Relaxed structures: Pb

Films of Pb with (0001) faces were cut to different thicknesses. Each has the bulk's composition, and bare surfaces. The in-plane lattice was held at the bulk's, and all atoms relaxed.

The (0001) surface of Pb (P63/mmc), 8.9 Å film, relaxed in PBE (GPAW):
3
Lattice="3.5061 0 0 -1.753 3.0364 0 0 0 18.9528" pbc="T T F"
Pb 0 2.024 6.535
Pb 1.753 1.012 9.476
Pb 0 2.024 12.418

The (0001) surface of Pb (P63/mmc), 11.9 Å film, relaxed in PBE (GPAW):
4
Lattice="3.5061 0 0 -1.753 3.0364 0 0 0 21.9291" pbc="T T F"
Pb 0 2.024 6.603
Pb 1.753 1.012 9.384
Pb 0 2.024 12.545
Pb 1.753 1.012 15.326

The (0001) surface of Pb (P63/mmc), 14.9 Å film, relaxed in PBE (GPAW):
5
Lattice="3.5061 0 0 -1.753 3.0364 0 0 0 24.9055" pbc="T T F"
Pb 0 2.024 6.625
Pb 1.753 1.012 9.436
Pb 0 2.024 12.453
Pb 1.753 1.012 15.469
Pb 0 2.024 18.28

The (0001) surface of Pb (P63/mmc), 17.9 Å film, relaxed in PBE (GPAW):
6
Lattice="3.5061 0 0 -1.753 3.0364 0 0 0 27.8819" pbc="T T F"
Pb 0 2.024 6.617
Pb 1.753 1.012 9.417
Pb 0 2.024 12.525
Pb 1.753 1.012 15.357
Pb 0 2.024 18.465
Pb 1.753 1.012 21.264
